Relaxed structures: CaPdAuGa2

The outermost plane of Au on both faces of a (100) film of CaPdAuGa2 was replaced by Cu, Ag or Cd. The film has 20 atoms in its cell. They relaxed, at the in-plane lattice that an earlier step gave it.

A (100) film of CaPdAuGa2, about 8 Å thick (on the ordered crystal's own axes), relaxed in PBEsol:
20
Lattice="4.1781 0 0 0 10.8927 0 0 0 19.267" pbc="T T F"
Ga 2.089 5.38 6.305
Ga 0 1.27 6.364
Au 0 3.816 6.488
Ca 0 8.333 6.688
Pd 2.089 0.066 6.771
Au 2.089 6.936 8.442
Ca 2.089 2.671 8.495
Ga 0 5.366 8.604
Pd 0 10.811 8.617
Ga 2.089 9.437 8.711
Ga 0 1.456 10.556
Pd 2.089 0.081 10.65
Ga 2.089 5.527 10.663
Au 0 3.957 10.825
Ca 0 8.221 10.772
Pd 0 10.827 12.496
Ca 2.089 2.559 12.579
Au 2.089 7.077 12.779
Ga 2.089 9.623 12.903
Ga 0 5.512 12.962

A (100) film of CaPdAuGa2, about 8 Å thick (on the ordered crystal's own axes), relaxed in r2SCAN:
20
Lattice="4.1781 0 0 0 10.8927 0 0 0 19.267" pbc="T T F"
Ga 0 1.304 6.298
Ga 2.089 5.452 6.28
Au 0 3.859 6.472
Ca 0 8.276 6.625
Pd 2.089 0.081 6.687
Ca 2.089 2.693 8.484
Au 2.089 6.974 8.478
Ga 0 5.397 8.607
Pd 0 10.858 8.57
Ga 2.089 9.488 8.666
Ga 0 1.404 10.601
Pd 2.089 0.035 10.697
Ga 2.089 5.496 10.66
Au 0 3.919 10.79
Ca 0 8.199 10.783
Ca 2.089 2.617 12.642
Pd 0 10.812 12.58
Au 2.089 7.033 12.795
Ga 0 5.44 12.987
Ga 2.089 9.588 12.969

A (100) film of CaPdAuGa2, about 8 Å thick (on the ordered crystal's own axes), with Cu for the outermost Au, relaxed in PBEsol:
20
Lattice="4.1781 0 0 0 10.8927 0 0 0 19.6566" pbc="T T F"
Ga 0 1.399 6.61
Pd 2.089 0.133 6.913
Cu 0 3.823 6.882
Ga 2.089 5.17 6.855
Ca 0 8.337 6.89
Au 2.089 7.011 8.7
Ca 2.089 2.641 8.78
Ga 0 5.36 8.781
Ga 2.089 9.506 8.841
Pd 0 10.863 8.787
Ga 0 1.386 10.815
Pd 2.089 0.029 10.87
Ga 2.089 5.532 10.876
Ca 0 8.251 10.877
Au 0 3.882 10.957
Pd 0 10.76 12.743
Ca 2.089 2.556 12.767
Ga 0 5.723 12.802
Cu 2.089 7.07 12.774
Ga 2.089 9.493 13.047

A (100) film of CaPdAuGa2, about 8 Å thick (on the ordered crystal's own axes), with Cu for the outermost Au, relaxed in r2SCAN:
20
Lattice="4.1781 0 0 0 10.8927 0 0 0 19.6566" pbc="T T F"
Ga 0 1.434 6.572
Cu 0 3.874 6.802
Ga 2.089 5.25 6.779
Pd 2.089 0.15 6.864
Ca 0 8.235 6.851
Au 2.089 7.017 8.723
Ca 2.089 2.687 8.752
Ga 0 5.345 8.751
Ga 2.089 9.529 8.813
Pd 0 10.891 8.759
Ga 0 1.363 10.843
Pd 2.089 0.002 10.897
Au 0 3.875 10.934
Ga 2.089 5.548 10.905
Ca 0 8.205 10.904
Ca 2.089 2.657 12.806
Pd 0 10.742 12.792
Ga 0 5.643 12.877
Cu 2.089 7.018 12.854
Ga 2.089 9.458 13.085

A (100) film of CaPdAuGa2, about 8 Å thick (on the ordered crystal's own axes), with Ag for the outermost Au, relaxed in PBEsol:
20
Lattice="4.1781 0 0 0 10.8927 0 0 0 19.6566" pbc="T T F"
Ag 0 3.805 6.489
Ga 2.089 5.447 6.519
Ga 0 1.204 6.601
Ca 0 8.326 6.9
Pd 2.089 0.006 6.994
Ca 2.089 2.686 8.665
Ga 0 5.306 8.694
Au 2.089 6.895 8.701
Pd 0 10.773 8.84
Ga 2.089 9.397 8.949
Ga 0 1.495 10.708
Pd 2.089 0.12 10.817
Au 0 3.998 10.955
Ga 2.089 5.587 10.963
Ca 0 8.207 10.992
Pd 0 10.887 12.662
Ca 2.089 2.567 12.757
Ga 0 5.446 13.138
Ga 2.089 9.689 13.055
Ag 2.089 7.088 13.168

A (100) film of CaPdAuGa2, about 8 Å thick (on the ordered crystal's own axes), with Ag for the outermost Au, relaxed in r2SCAN:
20
Lattice="4.1781 0 0 0 10.8927 0 0 0 19.6566" pbc="T T F"
Ag 0 3.83 6.434
Ga 0 1.2 6.524
Ga 2.089 5.532 6.504
Ca 0 8.281 6.828
Pd 2.089 10.883 6.915
Ca 2.089 2.705 8.641
Ga 0 5.331 8.654
Au 2.089 6.918 8.767
Pd 0 10.808 8.8
Ga 2.089 9.433 8.916
Ga 0 1.46 10.74
Pd 2.089 0.085 10.857
Au 0 3.974 10.89
Ga 2.089 5.561 11.003
Ca 0 8.188 11.016
Pd 0 0.009 12.741
Ca 2.089 2.612 12.828
Ga 2.089 9.693 13.132
Ga 0 5.361 13.153
Ag 2.089 7.062 13.223

A (100) film of CaPdAuGa2, about 8 Å thick (on the ordered crystal's own axes), with Cd for the outermost Au, relaxed in PBEsol:
20
Lattice="4.1781 0 0 0 10.8927 0 0 0 19.6566" pbc="T T F"
Cd 0 3.858 6.352
Ga 0 1.145 6.491
Ga 2.089 5.649 6.597
Pd 2.089 0.001 6.949
Ca 0 8.317 6.86
Ca 2.089 2.663 8.648
Ga 0 5.413 8.673
Au 2.089 6.968 8.849
Pd 0 10.805 8.805
Ga 2.089 9.45 8.933
Ga 0 1.443 10.724
Au 0 3.924 10.807
Pd 2.089 0.088 10.852
Ga 2.089 5.48 10.984
Ca 0 8.23 11.009
Pd 0 10.891 12.708
Ca 2.089 2.575 12.797
Ga 0 5.243 13.06
Ga 2.089 9.747 13.165
Cd 2.089 7.035 13.305

A (100) film of CaPdAuGa2, about 8 Å thick (on the ordered crystal's own axes), with Cd for the outermost Au, relaxed in r2SCAN:
20
Lattice="4.1781 0 0 0 10.8927 0 0 0 19.6566" pbc="T T F"
Cd 0 3.868 6.284
Ga 0 1.134 6.426
Ga 2.089 5.668 6.603
Ca 0 8.279 6.803
Pd 2.089 10.881 6.898
Ca 2.089 2.689 8.624
Ga 0 5.409 8.638
Pd 0 10.827 8.779
Au 2.089 6.976 8.877
Ga 2.089 9.465 8.914
Ga 0 1.427 10.742
Au 0 3.916 10.78
Pd 2.089 0.066 10.877
Ga 2.089 5.484 11.018
Ca 0 8.204 11.033
Pd 0 0.012 12.759
Ca 2.089 2.614 12.854
Ga 0 5.225 13.054
Ga 2.089 9.758 13.23
Cd 2.089 7.025 13.372
